Relaxed structures from a DFT study of Y on Si's site in Si3N4 (P31c)

They can include metastable forms and reference structures, such as a clean host or a free molecule. Learned potentials proposed many of the starting structures, and made any amorphous part.

A periodic cell (N48Si35Y, charge -1), relaxed in r2SCAN:
84
Lattice="3.8763 -6.7139 5.6197 -7.7525 0 5.6197 -3.8763 -6.7139 -5.6197" pbc="T T T"
N -3.846 -6.765 -3.967
N -2.666 -8.909 -2.573
N -6.346 -6.705 -2.567
N -2.553 -4.612 -2.584
N -5.061 -9.332 -1.31
N -1.019 -6.36 -1.259
N -1.142 -2.642 -1.269
Si -3.619 -8.373 -1.176
N -3.9 -6.652 -1.212
N -8.794 -6.37 -1.248
Si -5.529 -6.103 -1.146
Si -2.551 -5.573 -1.149
N -5.679 -4.381 -1.147
Y -1.324 -10.123 -0.109
Si -6.177 -9.588 -0.004
Si -7.971 -7.244 0.01
Si -0.166 -7.181 0.005
Si -5.241 -3.24 0.044
Si -2.308 -2.885 0.002
N -6.331 -6.729 0.243
N -2.681 -4.566 0.233
N -2.876 -8.685 0.268
N -1.066 -7.02 1.505
N -1.689 -2.309 1.529
N -5.605 -9.018 1.553
Si -2.614 -7.798 1.647
N -8.768 -7.036 1.555
N -5.016 -4.044 1.558
Si 0.324 -11.77 1.726
Si -10.29 -7.877 1.662
Si -5.521 -7.281 1.672
N -3.918 -6.657 1.71
Si -3.575 -4.986 1.664
Si -1.625 -0.565 1.652
N -1.13 -10.989 1.855
N -0.052 -4.528 2.408
N -3.875 -11.179 2.497
N -7.721 -4.477 2.481
Si 1.527 -3.897 2.663
Si -4.099 -12.856 2.831
Si -5.225 -10.157 2.81
Si -7.97 -6.156 2.83
Si -0.245 -6.224 2.797
Si -6.167 -3.81 2.801
Si -1.36 -3.457 2.791
Si -9.065 -3.44 2.8
Si -2.315 -10.53 2.909
N -6.512 -11.309 3.031
N -2.65 -8.82 3.048
N 1.303 -6.973 3.018
N -2.646 -4.588 3.046
N -6.536 -2.131 3.035
N -6.33 -6.682 3.064
N 2.227 -4.725 3.916
N -4.954 -9.386 4.347
Si 2.219 -6.319 4.334
N -5.533 -4.374 4.307
N -1.031 -6.393 4.354
Si -6.484 -12.305 4.459
Si -3.541 -8.401 4.465
N -3.874 -6.702 4.488
Si -5.494 -6.099 4.473
Si -2.559 -5.577 4.466
Si -7.419 -1.734 4.469
N -7.499 -8.725 5.159
N -0.005 -8.942 5.319
N -3.858 -2.202 5.262
Si -6.129 -9.576 5.599
Si -0.225 -7.253 5.633
Si -5.189 -3.245 5.561
N -6.663 -11.254 5.83
N 1.431 -6.74 5.826
N -2.66 -4.562 5.846
N -6.485 -2.132 5.841
N -2.619 -8.776 5.865
N -6.306 -6.558 5.913
N -5.477 -9.047 7.119
N -5.019 -4.047 7.059
Si -5.515 -7.312 7.246
N -1.028 -6.997 7.172
Si -2.566 -7.802 7.288
N -3.893 -6.69 7.303
Si -3.586 -4.984 7.27
N -3.871 -6.778 10.08

A periodic cell (N48Si35Y, charge +1, atomic moments summing to 1.4 μB), relaxed in r2SCAN:
84
Lattice="3.8763 -6.7139 5.6197 -7.7525 0 5.6197 -3.8763 -6.7139 -5.6197" pbc="T T T"
N -3.859 -6.701 -4.01
N -2.651 -8.832 -2.629
N -6.328 -6.713 -2.573
N -2.647 -4.551 -2.617
N -1.699 -11.255 -1.439
N -8.768 -6.38 -1.258
N -1.039 -6.36 -1.302
N -1.141 -2.62 -1.285
N -4.925 -9.393 -1.246
Si -3.484 -8.323 -1.198
N -3.879 -6.651 -1.22
Si -5.506 -6.123 -1.156
Si -2.567 -5.537 -1.201
N -5.603 -4.393 -1.174
Si -6.174 -9.566 -0.014
Si -7.955 -7.251 0.003
Si -0.271 -7.196 -0.006
Si -5.212 -3.256 0.049
Si -2.276 -2.894 -0.004
Y -3.172 -10.915 0.223
N -2.661 -8.72 0.204
N -6.302 -6.757 0.221
N -2.652 -4.568 0.219
N -5.523 -9.035 1.527
N -8.758 -7.016 1.523
N -1.03 -6.995 1.533
N -1.667 -2.291 1.523
Si 0.245 -11.678 1.622
N -1.263 -10.931 1.636
Si -10.295 -7.818 1.616
Si -2.546 -7.835 1.625
Si -5.477 -7.284 1.648
Si -3.541 -4.997 1.649
N -5.005 -4.07 1.56
Si -1.607 -0.552 1.644
N -3.863 -6.686 1.681
N -3.851 -11.173 2.516
N -7.736 -4.468 2.486
N 0.042 -4.475 2.456
Si -4.085 -12.892 2.849
Si -5.237 -10.143 2.835
Si -7.962 -6.154 2.795
Si -0.187 -6.165 2.785
Si -6.17 -3.815 2.804
Si 1.635 -3.801 2.758
Si -9.095 -3.439 2.794
Si -1.301 -3.432 2.783
Si -2.231 -10.501 2.925
N -6.491 -11.317 3.026
N 1.398 -6.827 2.999
N -6.321 -6.694 3.025
N -2.593 -4.575 3.025
N -6.523 -2.129 3.016
N -2.633 -8.819 3.053
N -5.004 -9.335 4.347
Si 2.293 -6.213 4.346
N -5.546 -4.388 4.328
N -0.959 -6.322 4.372
Si -5.497 -6.114 4.436
Si -2.54 -5.563 4.441
Si -7.412 -1.725 4.443
Si -6.441 -12.294 4.465
Si -3.539 -8.394 4.462
N -3.857 -6.69 4.471
N -7.609 -8.811 5.18
N 0.022 -8.955 5.308
N -3.852 -2.218 5.262
Si -6.148 -9.636 5.62
Si -0.215 -7.294 5.621
Si -5.203 -3.253 5.585
N -6.558 -11.282 5.836
N -2.596 -8.785 5.844
N -6.337 -6.707 5.82
N 1.418 -6.67 5.826
N -2.586 -4.56 5.845
N -6.476 -2.107 5.819
N -5.518 -9.036 7.12
N -4.984 -4.065 7.099
Si -5.502 -7.312 7.222
N -1.009 -6.987 7.154
Si -2.547 -7.812 7.271
N -3.875 -6.695 7.257
Si -3.539 -4.993 7.253
N -3.84 -6.748 10.052

A periodic cell (N48Si35Y, charge +3), relaxed in r2SCAN:
84
Lattice="3.8763 -6.7139 5.6197 -7.7525 0 5.6197 -3.8763 -6.7139 -5.6197" pbc="T T T"
N -3.854 -6.681 -4.005
N -2.69 -8.854 -2.696
N -6.307 -6.727 -2.558
N -2.664 -4.545 -2.612
N -1.718 -11.242 -1.416
Si -3.541 -8.347 -1.337
N -1.015 -6.297 -1.29
N -4.891 -9.429 -1.22
N -3.86 -6.692 -1.181
N -8.761 -6.38 -1.242
Si -2.599 -5.515 -1.197
N -5.569 -4.408 -1.173
N -1.127 -2.629 -1.249
Si -5.507 -6.135 -1.139
N -1.159 -8.473 -0.53
Si -6.165 -9.583 0
Si -7.952 -7.272 0.009
Si -2.27 -2.891 0.021
N -2.338 -8.572 0.06
Si -0.276 -7.024 0.087
Si -5.191 -3.271 0.059
Y -3.181 -11.01 0.208
N -6.296 -6.776 0.232
N -2.653 -4.569 0.228
N -5.423 -9.054 1.509
N -8.757 -7.023 1.529
N -1.665 -2.289 1.541
Si 0.22 -11.659 1.625
N -1.274 -10.893 1.598
Si -10.3 -7.807 1.58
Si -5.457 -7.3 1.643
N -1.008 -6.917 1.611
N -5.007 -4.091 1.571
Si -1.596 -0.551 1.649
Si -2.485 -7.747 1.723
N -3.84 -6.704 1.656
Si -3.536 -4.993 1.661
N 0.045 -4.479 2.433
N -3.827 -11.2 2.523
N -7.736 -4.483 2.493
Si -5.211 -10.182 2.814
Si -7.934 -6.172 2.77
Si -6.159 -3.826 2.821
Si 1.633 -3.83 2.754
Si -1.292 -3.454 2.768
Si -4.069 -12.919 2.865
Si -2.208 -10.533 2.924
Si -0.146 -6.131 2.86
Si -9.081 -3.463 2.877
N -6.487 -11.311 3.02
N -2.611 -8.835 3.027
N 1.418 -6.844 3.004
N -6.311 -6.739 3.022
N -2.592 -4.577 3.038
N -6.524 -2.145 3.018
N -4.943 -9.349 4.337
Si 2.303 -6.198 4.348
N -5.564 -4.428 4.348
Si -6.444 -12.316 4.43
N -0.939 -6.303 4.416
Si -5.489 -6.156 4.431
Si -7.4 -1.723 4.444
Si -3.475 -8.369 4.451
N -3.841 -6.693 4.455
Si -2.532 -5.554 4.459
N 0.032 -8.961 5.317
N -3.836 -2.238 5.278
Si -0.204 -7.308 5.644
Si -5.2 -3.273 5.591
Si -5.678 -9.865 5.734
N -6.555 -11.261 5.814
N -2.584 -8.801 5.841
N -6.341 -6.865 5.788
N 1.422 -6.663 5.837
N -6.455 -2.104 5.803
N -2.571 -4.566 5.865
N -4.987 -4.092 7.1
N -5.46 -9.066 7.169
Si -5.478 -7.325 7.239
N -0.996 -7.006 7.174
N -3.864 -6.711 7.245
Si -2.535 -7.823 7.279
Si -3.54 -5.011 7.253
N -3.838 -6.748 10.054

A periodic cell (N48Si35Y, charge +3, atomic moments summing to 1.5 μB), relaxed in r2SCAN:
84
Lattice="3.8763 -6.7139 5.6197 -7.7525 0 5.6197 -3.8763 -6.7139 -5.6197" pbc="T T T"
N -3.847 -6.685 -4.006
N -2.606 -8.825 -2.646
N -6.312 -6.719 -2.568
N -2.66 -4.538 -2.617
N -1.716 -11.236 -1.41
Si -3.503 -8.313 -1.299
N -8.763 -6.377 -1.254
N -1.024 -6.306 -1.31
N -4.877 -9.402 -1.222
N -3.865 -6.667 -1.192
Si -5.504 -6.125 -1.15
Si -2.58 -5.515 -1.203
N -5.587 -4.399 -1.172
N -1.124 -2.62 -1.249
N -1.097 -8.765 -0.247
Si -6.162 -9.568 -0.005
Si -7.95 -7.264 -0.001
Si -0.304 -7.073 0.02
Si -2.265 -2.893 0.022
N -2.417 -8.658 0.121
Si -5.195 -3.271 0.057
Y -3.223 -11.011 0.217
N -6.293 -6.773 0.219
N -2.642 -4.571 0.228
N -5.437 -9.045 1.513
N -8.752 -6.999 1.512
N -1.655 -2.282 1.542
Si 0.217 -11.659 1.632
N -1.285 -10.92 1.601
Si -10.283 -7.798 1.592
Si -5.464 -7.289 1.637
N -1.017 -6.931 1.568
N -4.999 -4.085 1.57
Si -1.592 -0.543 1.645
Si -2.507 -7.765 1.715
N -3.841 -6.701 1.654
Si -3.531 -4.989 1.655
N -3.831 -11.188 2.515
N -7.732 -4.463 2.47
N 0.053 -4.459 2.452
Si -5.216 -10.173 2.813
Si -7.946 -6.147 2.77
Si -0.155 -6.13 2.827
Si -6.158 -3.82 2.814
Si 1.648 -3.813 2.758
Si -1.294 -3.435 2.779
Si -4.07 -12.912 2.857
Si -2.205 -10.528 2.918
Si -9.078 -3.458 2.875
N -6.492 -11.306 3.02
N -2.608 -8.829 3.037
N 1.417 -6.822 2.988
N -6.319 -6.723 3.008
N -2.585 -4.573 3.035
N -6.513 -2.133 3.022
N -4.947 -9.352 4.341
Si 2.308 -6.205 4.343
N -5.569 -4.423 4.347
Si -6.443 -12.312 4.429
N -0.943 -6.314 4.392
Si -5.501 -6.155 4.421
Si -3.479 -8.367 4.454
N -3.847 -6.69 4.452
Si -2.535 -5.554 4.452
Si -7.393 -1.722 4.451
N 0.034 -8.965 5.317
N -3.837 -2.234 5.272
Si -0.205 -7.315 5.63
Si -5.199 -3.27 5.587
Si -5.682 -9.865 5.74
N -6.554 -11.264 5.816
N -2.585 -8.796 5.844
N -6.36 -6.888 5.762
N 1.422 -6.663 5.824
N -6.459 -2.109 5.822
N -2.556 -4.56 5.859
N -4.986 -4.086 7.098
N -5.467 -9.06 7.171
Si -5.49 -7.321 7.219
N -0.998 -6.989 7.157
N -3.871 -6.705 7.235
Si -3.537 -5.006 7.247
Si -2.537 -7.816 7.277
N -3.836 -6.746 10.052

A periodic cell (N48Si35Y, atomic moments summing to 0.7 μB), relaxed in r2SCAN:
84
Lattice="3.8763 -6.7139 5.6197 -7.7525 0 5.6197 -3.8763 -6.7139 -5.6197" pbc="T T T"
N -3.86 -6.703 -4.005
N -2.662 -8.838 -2.632
N -6.333 -6.715 -2.569
N -2.646 -4.552 -2.616
N -1.691 -11.257 -1.436
N -8.775 -6.379 -1.252
N -1.04 -6.354 -1.295
N -1.141 -2.623 -1.287
N -4.932 -9.39 -1.249
Si -3.487 -8.321 -1.198
N -3.881 -6.649 -1.215
Si -5.505 -6.123 -1.154
Si -2.563 -5.538 -1.199
N -5.609 -4.393 -1.16
Si -6.172 -9.57 -0.011
Si -7.958 -7.251 0.007
Si -0.264 -7.237 -0.016
Si -2.276 -2.892 -0.003
Si -5.212 -3.253 0.056
Y -3.104 -10.903 0.221
N -2.655 -8.708 0.196
N -6.304 -6.759 0.222
N -2.658 -4.564 0.219
N -5.525 -9.034 1.53
N -8.759 -7.018 1.529
N -1.025 -7.002 1.529
N -1.669 -2.29 1.525
Si 0.237 -11.678 1.627
Si -10.301 -7.818 1.618
Si -2.541 -7.832 1.62
Si -3.54 -4.999 1.65
N -5.004 -4.068 1.566
Si -1.606 -0.549 1.645
N -1.265 -10.936 1.659
Si -5.475 -7.28 1.65
N -3.862 -6.685 1.677
N 0.035 -4.477 2.437
N -3.848 -11.174 2.517
N -7.738 -4.468 2.487
Si -5.233 -10.142 2.84
Si -7.963 -6.154 2.804
Si -0.182 -6.166 2.775
Si -6.172 -3.817 2.809
Si 1.627 -3.815 2.773
Si -9.099 -3.437 2.784
Si -1.296 -3.437 2.781
Si -4.089 -12.888 2.853
Si -2.229 -10.503 2.936
N -6.486 -11.32 3.023
N 1.395 -6.84 2.996
N -6.315 -6.679 3.02
N -2.596 -4.575 3.026
N -6.521 -2.129 3.018
N -2.632 -8.817 3.051
Si 2.286 -6.205 4.334
N -5.545 -4.387 4.332
N -4.986 -9.347 4.353
N -0.962 -6.327 4.366
Si -5.498 -6.119 4.444
Si -2.542 -5.566 4.442
Si -7.414 -1.72 4.441
Si -6.455 -12.289 4.468
Si -3.539 -8.394 4.462
N -3.857 -6.69 4.466
N -7.578 -8.796 5.091
N 0.022 -8.952 5.312
N -3.852 -2.219 5.267
Si -6.174 -9.619 5.609
Si -0.214 -7.288 5.619
Si -5.205 -3.255 5.592
N -6.571 -11.276 5.838
N -2.592 -8.781 5.846
N -6.334 -6.707 5.823
N 1.419 -6.676 5.826
N -2.594 -4.561 5.845
N -6.476 -2.105 5.817
N -5.517 -9.038 7.115
N -4.987 -4.061 7.106
Si -5.502 -7.316 7.219
N -1.009 -6.986 7.156
Si -2.552 -7.808 7.272
N -3.874 -6.694 7.258
Si -3.545 -4.995 7.257
N -3.847 -6.749 10.051

A periodic cell (N48Si35Y, charge +2, atomic moments summing to 0.7 μB), relaxed in r2SCAN:
84
Lattice="3.8763 -6.7139 5.6197 -7.7525 0 5.6197 -3.8763 -6.7139 -5.6197" pbc="T T T"
N -3.847 -6.689 -4.008
N -2.629 -8.837 -2.66
N -6.314 -6.723 -2.563
N -2.657 -4.539 -2.616
N -1.721 -11.272 -1.426
Si -3.453 -8.321 -1.269
N -1.014 -6.269 -1.304
N -1.127 -2.63 -1.254
N -4.861 -9.402 -1.21
N -3.858 -6.671 -1.191
N -8.767 -6.38 -1.248
Si -2.573 -5.516 -1.196
N -5.583 -4.402 -1.168
Si -5.495 -6.133 -1.149
N -0.976 -8.712 -0.336
Si -6.153 -9.57 -0.006
Si -7.949 -7.264 0.005
Si -0.329 -7.102 0.037
Si -2.269 -2.889 0.023
N -2.349 -8.659 0.105
Si -5.194 -3.269 0.06
Y -3.151 -10.979 0.222
N -6.292 -6.774 0.22
N -2.658 -4.56 0.229
N -5.441 -9.044 1.514
N -8.753 -7.006 1.52
N -1.656 -2.284 1.543
Si 0.226 -11.667 1.634
N -1.272 -10.925 1.623
Si -10.287 -7.807 1.596
Si -5.462 -7.288 1.641
N -1.04 -6.89 1.586
N -5 -4.083 1.573
Si -1.593 -0.547 1.648
Si -2.495 -7.773 1.676
N -3.845 -6.701 1.657
Si -3.529 -4.993 1.66
N 0.051 -4.462 2.441
N -3.835 -11.192 2.53
N -7.73 -4.467 2.462
Si -5.219 -10.174 2.81
Si -7.948 -6.149 2.781
Si -0.163 -6.126 2.828
Si -6.163 -3.824 2.815
Si 1.643 -3.822 2.767
Si -1.279 -3.433 2.786
Si -4.073 -12.913 2.86
Si -2.212 -10.526 2.927
Si -9.077 -3.462 2.859
N -6.491 -11.313 3.017
N -2.619 -8.829 3.027
N 1.399 -6.848 2.989
N -6.317 -6.719 3.011
N -2.587 -4.56 3.042
N -6.518 -2.138 3.019
N -4.962 -9.34 4.33
Si 2.292 -6.217 4.337
N -5.573 -4.423 4.35
Si -6.452 -12.314 4.432
Si -3.485 -8.365 4.447
N -0.945 -6.304 4.401
Si -5.511 -6.157 4.435
Si -7.399 -1.726 4.446
N -3.853 -6.686 4.456
Si -2.534 -5.553 4.453
N 0.03 -8.956 5.321
N -3.835 -2.235 5.273
Si -0.207 -7.299 5.637
Si -5.198 -3.272 5.591
Si -5.768 -9.818 5.709
N -6.566 -11.263 5.813
N -2.587 -8.794 5.839
N -6.367 -6.89 5.769
N 1.424 -6.674 5.832
N -6.454 -2.103 5.812
N -2.57 -4.559 5.857
N -4.987 -4.091 7.099
N -5.478 -9.063 7.158
Si -5.502 -7.323 7.221
N -1.005 -6.998 7.167
N -3.878 -6.708 7.24
Si -3.54 -5.008 7.245
Si -2.545 -7.819 7.275
N -3.841 -6.755 10.047

A periodic cell (N48Si35Y, charge -1), relaxed in r2SCAN:
84
Lattice="3.8763 -6.7139 5.6197 -7.7525 0 5.6197 -3.8763 -6.7139 -5.6197" pbc="T T T"
N -3.882 -6.73 -3.967
N -2.626 -8.848 -2.625
N -6.32 -6.703 -2.591
N -2.623 -4.63 -2.589
N -1.556 -11.148 -1.326
N -5.099 -9.287 -1.335
N -8.813 -6.439 -1.308
N -1.037 -6.395 -1.267
N -1.175 -2.621 -1.281
Si -3.553 -8.49 -1.212
N -5.5 -4.502 -1.204
N -3.85 -6.782 -1.124
Si -5.489 -6.212 -1.127
Si -2.575 -5.605 -1.138
Si -1.346 -10.035 -0.011
Si -6.178 -9.593 -0.021
Si -8.041 -7.298 -0.027
Si -0.126 -7.231 -0.031
Si -5.26 -3.222 -0.039
Si -2.338 -2.88 -0.025
N -2.722 -9.108 0.076
N -6.431 -6.778 0.181
N -2.709 -4.551 0.212
N -5.532 -9.006 1.523
N -8.821 -7.001 1.507
N -0.745 -6.837 1.462
N -1.705 -2.314 1.504
Si 0.315 -11.743 1.646
N -1.154 -10.838 1.557
Si -10.323 -7.85 1.627
Si -5.654 -7.246 1.635
N -4.253 -6.393 1.638
Si -3.667 -4.866 1.643
N -5.024 -3.838 1.565
Si -1.635 -0.583 1.636
Y -2.635 -7.747 1.732
N -3.873 -11.215 2.523
N -7.754 -4.467 2.493
N 0.047 -4.413 2.561
Si -4.09 -12.894 2.809
Si -5.213 -10.153 2.815
Si -8.03 -6.152 2.812
Si -0.116 -6.106 2.797
Si -6.195 -3.776 2.805
Si 1.633 -3.813 2.816
Si -9.115 -3.446 2.811
Si -1.355 -3.436 2.787
Si -2.274 -10.637 2.896
N -6.5 -11.31 3.012
N 1.498 -6.674 3.024
N -2.626 -4.596 2.996
N -6.448 -6.767 3.064
N -6.558 -2.112 3.074
N -2.558 -9.064 3.368
N -0.989 -6.379 4.311
N -5.552 -4.427 4.302
Si -6.441 -12.3 4.441
N -5.072 -9.345 4.358
N -3.824 -6.759 4.371
Si -5.468 -6.17 4.37
Si 2.293 -6.138 4.446
Si -2.535 -5.594 4.412
Si -3.578 -8.486 4.546
Si -7.456 -1.71 4.472
N -0.015 -8.919 5.242
N -7.765 -8.948 5.326
N -3.901 -2.268 5.309
Si -6.208 -9.605 5.632
Si -0.206 -7.244 5.593
Si -5.241 -3.311 5.6
N -6.542 -11.302 5.84
N -6.205 -6.783 5.77
N 1.437 -6.72 5.827
N -2.65 -4.582 5.81
N -6.518 -2.146 5.836
N -2.684 -8.84 5.938
N -1.004 -7.03 7.141
N -5.022 -4.117 7.126
N -5.575 -9.034 7.161
Si -5.472 -7.295 7.246
Si -3.541 -5.014 7.241
Si -2.537 -7.833 7.306
N -3.841 -6.708 7.263
N -3.852 -6.73 10.103

A periodic cell (N48Si35Y, charge +1), relaxed in r2SCAN:
84
Lattice="3.8763 -6.7139 5.6197 -7.7525 0 5.6197 -3.8763 -6.7139 -5.6197" pbc="T T T"
N -3.877 -6.738 -3.938
N -2.618 -8.851 -2.626
N -6.31 -6.705 -2.584
N -2.615 -4.636 -2.581
N -1.564 -11.155 -1.328
N -5.089 -9.302 -1.335
N -8.799 -6.435 -1.303
N -1.028 -6.4 -1.272
N -1.166 -2.623 -1.278
Si -3.552 -8.511 -1.224
N -5.489 -4.506 -1.21
N -3.842 -6.791 -1.07
Si -5.496 -6.208 -1.124
Si -2.555 -5.597 -1.133
Si -0.105 -7.224 -0.051
Si -1.329 -10.06 -0.012
Si -6.179 -9.602 -0.02
Si -8.035 -7.299 -0.026
Si -5.256 -3.227 -0.047
Si -2.329 -2.88 -0.028
N -2.729 -9.149 0.065
N -6.41 -6.789 0.192
N -2.704 -4.557 0.22
N -0.728 -6.815 1.448
N -5.524 -9.021 1.525
N -8.812 -7.001 1.507
N -1.704 -2.319 1.507
N -1.145 -10.842 1.557
Si -10.307 -7.852 1.624
Si -5.664 -7.285 1.648
Si -3.652 -4.846 1.649
N -5.034 -3.867 1.551
Si -1.637 -0.591 1.642
Si 0.323 -11.743 1.655
Y -2.599 -7.78 1.71
N -4.232 -6.417 1.659
N -3.866 -11.217 2.521
N -7.752 -4.466 2.487
N 0.053 -4.418 2.553
Si -4.084 -12.898 2.812
Si -5.212 -10.168 2.817
Si -8.029 -6.142 2.802
Si -0.097 -6.109 2.809
Si -6.197 -3.777 2.802
Si 1.649 -3.816 2.802
Si -9.11 -3.446 2.815
Si -1.352 -3.439 2.778
Si -2.268 -10.651 2.891
N -6.496 -11.319 3.015
N 1.511 -6.684 3.024
N -2.617 -4.604 2.997
N -6.435 -6.755 3.065
N -6.552 -2.112 3.07
N -2.558 -9.071 3.367
N -3.827 -6.758 4.343
N -0.981 -6.388 4.305
N -5.546 -4.42 4.298
Si -6.426 -12.303 4.447
N -5.079 -9.35 4.356
Si -5.47 -6.149 4.376
Si -2.518 -5.593 4.416
Si -3.589 -8.5 4.546
Si 2.298 -6.151 4.453
Si -7.448 -1.719 4.474
N -0.011 -8.925 5.244
N -7.767 -8.945 5.34
N -3.89 -2.266 5.308
Si -6.198 -9.614 5.643
Si -0.201 -7.248 5.597
Si -5.23 -3.31 5.598
N -6.55 -11.305 5.843
N -6.191 -6.789 5.769
N 1.442 -6.728 5.83
N -2.645 -4.591 5.809
N -6.508 -2.147 5.838
N -2.674 -8.832 5.928
N -0.996 -7.03 7.141
N -5.012 -4.12 7.122
N -5.572 -9.038 7.165
Si -5.464 -7.309 7.248
Si -3.534 -5.015 7.242
Si -2.521 -7.833 7.307
N -3.835 -6.715 7.255
N -3.843 -6.732 10.116

A periodic cell (N48Si35Y, charge +1, atomic moments summing to 1.4 μB), relaxed in r2SCAN:
84
Lattice="3.8763 -6.7139 5.6197 -7.7525 0 5.6197 -3.8763 -6.7139 -5.6197" pbc="T T T"
N -3.883 -6.737 -3.927
N -2.627 -8.849 -2.617
N -6.321 -6.71 -2.584
N -2.621 -4.634 -2.583
N -1.573 -11.149 -1.329
N -5.092 -9.304 -1.335
N -8.81 -6.433 -1.307
N -1.035 -6.397 -1.266
N -1.172 -2.618 -1.28
Si -3.555 -8.507 -1.205
N -5.5 -4.495 -1.213
Si -5.513 -6.199 -1.129
Si -2.568 -5.595 -1.137
N -3.858 -6.784 -1.031
Si -0.098 -7.222 -0.063
Si -5.268 -3.216 -0.051
Si -1.347 -10.057 -0.002
Si -6.187 -9.602 -0.024
Si -8.051 -7.295 -0.03
Si -2.334 -2.874 -0.031
N -2.727 -9.124 0.089
N -6.431 -6.775 0.187
N -2.707 -4.556 0.219
N -0.717 -6.803 1.449
N -5.529 -9.016 1.518
N -8.82 -7.002 1.511
N -1.706 -2.317 1.502
N -1.149 -10.847 1.554
Si -10.32 -7.85 1.628
Si -5.706 -7.288 1.637
Si -3.664 -4.808 1.643
N -5.042 -3.841 1.555
Si -1.64 -0.583 1.641
Si 0.32 -11.749 1.652
Y -2.618 -7.76 1.725
N -4.275 -6.386 1.652
N -3.872 -11.215 2.518
N -7.757 -4.46 2.49
N 0.045 -4.42 2.558
Si -4.092 -12.896 2.81
Si -5.217 -10.168 2.812
Si -8.04 -6.135 2.801
Si -0.09 -6.111 2.831
Si -6.206 -3.763 2.805
Si 1.652 -3.807 2.804
Si -9.116 -3.441 2.815
Si -1.364 -3.428 2.778
Si -2.274 -10.647 2.881
N -6.507 -11.311 3.012
N 1.509 -6.685 3.026
N -2.619 -4.61 2.988
N -6.444 -6.754 3.065
N -6.56 -2.103 3.073
N -2.548 -9.06 3.351
N -5.084 -9.34 4.347
N -3.834 -6.756 4.291
N -0.987 -6.387 4.308
N -5.549 -4.416 4.293
Si -6.435 -12.301 4.442
Si -5.478 -6.144 4.374
Si -2.526 -5.591 4.414
Si -3.588 -8.497 4.532
Si 2.298 -6.149 4.455
Si -7.454 -1.707 4.476
N -0.017 -8.922 5.244
N -3.898 -2.264 5.307
N -7.769 -8.946 5.363
Si -6.191 -9.618 5.645
Si -0.204 -7.246 5.604
Si -5.24 -3.305 5.595
N -6.547 -11.304 5.842
N -6.193 -6.778 5.769
N 1.436 -6.721 5.83
N -2.652 -4.589 5.805
N -6.519 -2.149 5.842
N -2.686 -8.828 5.922
N -1.004 -7.028 7.14
N -5.022 -4.12 7.118
N -5.573 -9.032 7.163
Si -5.458 -7.3 7.245
N -3.836 -6.709 7.236
Si -3.54 -5.016 7.239
Si -2.531 -7.831 7.304
N -3.849 -6.726 10.112

A periodic cell (N48Si35Y, atomic moments summing to 0.7 μB), relaxed in r2SCAN:
84
Lattice="3.8763 -6.7139 5.6197 -7.7525 0 5.6197 -3.8763 -6.7139 -5.6197" pbc="T T T"
N -3.882 -6.732 -3.932
N -2.627 -8.844 -2.617
N -6.32 -6.706 -2.586
N -2.62 -4.633 -2.582
N -1.559 -11.149 -1.325
N -5.101 -9.29 -1.334
N -8.81 -6.433 -1.306
N -1.029 -6.397 -1.27
N -1.171 -2.62 -1.279
Si -3.556 -8.51 -1.207
N -5.498 -4.501 -1.209
N -3.852 -6.784 -1.053
Si -5.506 -6.203 -1.129
Si -2.557 -5.597 -1.134
Si -5.265 -3.214 -0.05
Si -1.337 -10.044 -0.013
Si -6.186 -9.601 -0.025
Si -8.047 -7.297 -0.029
Si -0.12 -7.235 -0.035
Si -2.337 -2.871 -0.029
N -2.726 -9.125 0.081
N -6.426 -6.778 0.186
N -2.709 -4.55 0.215
N -5.532 -9.017 1.522
N -8.817 -7 1.509
N -0.74 -6.831 1.456
N -1.708 -2.313 1.505
N -1.149 -10.839 1.555
Si -10.318 -7.85 1.632
Si -5.683 -7.281 1.635
N -4.251 -6.396 1.63
Si -3.656 -4.822 1.644
N -5.038 -3.848 1.555
Si -1.64 -0.584 1.638
Si 0.318 -11.742 1.653
Y -2.595 -7.782 1.733
N -3.871 -11.218 2.52
N -7.757 -4.461 2.489
N 0.048 -4.412 2.556
Si -4.093 -12.897 2.808
Si -5.213 -10.165 2.817
Si -8.034 -6.14 2.805
Si -0.107 -6.105 2.795
Si -6.203 -3.766 2.804
Si 1.635 -3.812 2.816
Si -9.116 -3.44 2.812
Si -1.348 -3.434 2.781
Si -2.274 -10.645 2.888
N -6.501 -11.314 3.011
N 1.503 -6.676 3.026
N -2.625 -4.596 2.996
N -6.434 -6.746 3.058
N -6.559 -2.104 3.074
N -2.556 -9.071 3.369
N -3.835 -6.755 4.31
N -0.988 -6.382 4.303
N -5.554 -4.416 4.299
Si -6.439 -12.3 4.444
N -5.078 -9.345 4.354
Si -5.479 -6.149 4.38
Si -2.523 -5.591 4.411
Si -3.585 -8.496 4.54
Si 2.293 -6.14 4.45
Si -7.454 -1.709 4.476
N -0.016 -8.919 5.241
N -7.765 -8.95 5.321
N -3.901 -2.265 5.308
Si -6.208 -9.609 5.634
Si -0.207 -7.243 5.592
Si -5.242 -3.306 5.604
N -6.546 -11.304 5.843
N -6.202 -6.784 5.768
N 1.436 -6.722 5.828
N -2.656 -4.588 5.807
N -6.517 -2.142 5.841
N -2.687 -8.83 5.932
N -1.005 -7.031 7.139
N -5.022 -4.111 7.129
N -5.578 -9.034 7.161
Si -5.475 -7.3 7.247
N -3.845 -6.709 7.244
Si -3.546 -5.013 7.242
Si -2.536 -7.829 7.305
N -3.851 -6.729 10.112
